WTi3C4 (P-6m2)

WTi3C4 was modelled from WMo3C4 (P-6m2; itself made from MoC by substitution) by replacing Mo by Ti.

We optimised the atoms and lattice with plane-wave r2SCAN, keeping the symmetry. We then ran the hybrid HSE06 on the result. For comparison we relaxed it with PBEsol and the machine-learned potential PET-OMAD-S.

Computing times, on virtual CPUs of a shared AMD EPYC server
Method | k-points | One run
r2SCAN | 7×7×13 | 47 s on 1 CPU
PBEsol | 7×7×13 | 37 s on 1 CPU
r2SCAN+D3(BJ)-ATM | 7×7×13 | 37 s on 1 CPU
HSE06 | 6×6×11 | 2.2 min on 4 CPUs
HSE12 | 6×6×11 | 2.2 min on 4 CPUs
PET-OMAD-S | n/a | under 1 s on 1 CPU
PBEsol+DMFT (w2dynamics) | 18×10×10 | not given
One run is the wall time to compute the 8-atom cell from scratch, at fixed geometry with those k-points, plus any analysis of its bands, orbitals and charges, which differs between methods. DMFT's k-points and times are for primitive cells, which can have fewer atoms, and one run covers its bands and all the iterations of its loop.

The formation energy's elemental references include diamond-cubic C. HSE06 tends to make a metal's bands too wide and its moments too large, so a GGA is often nearer to measurement. The density of states is a broadened average over interpolated bands, and can be 20% or more from the value at the Fermi level itself.

Property | Method and value
Formation energy (eV/atom) | r2SCAN gives −0.232, PBEsol gives −0.172, PET-OMAD-S gives −0.209
Volume per atom (Å³) | r2SCAN gives 10.72, PBEsol gives 10.49, PET-OMAD-S gives 10.41
Density of states at E_F (states/eV per atom) | r2SCAN gives 0.80, HSE06 gives 0.58, PBEsol gives 0.90
Highest phonon at Γ (cm⁻¹) | PBEsol gives 679, PET-OMAD-S gives 647

It has no band gap in r2SCAN, and the states at the Fermi level are mainly Ti d. It has none in HSE06 or HSE12 either. Dynamical mean-field theory (PBEsol+DMFT in w2dynamics; U = 3.7 eV and J = 0.57 eV on Ti d) describes the paramagnet at 600 K. Such results depend on U and J. The paramagnet is a Fermi liquid. It has a mass enhancement of 1.1 and no large unscreened d moment.

At 0 K, PBEsol finds it unstable, with imaginary vibration at the zone centre (down to 56i cm⁻¹).

data_WTi3C4
_symmetry_space_group_name_H-M 'P-6m2'
_symmetry_Int_Tables_number 187
_cell_length_a 6.008
_cell_length_b 6.008
_cell_length_c 2.742
_cell_angle_alpha 90
_cell_angle_beta 90
_cell_angle_gamma 120
loop_
_atom_site_label
_atom_site_fract_x
_atom_site_fract_y
_atom_site_fract_z
C1 0.1598 0.3195 0.5
C2 0.6667 0.3333 0.5
Ti1 0.5041 0.0081 0
W1 0 0 0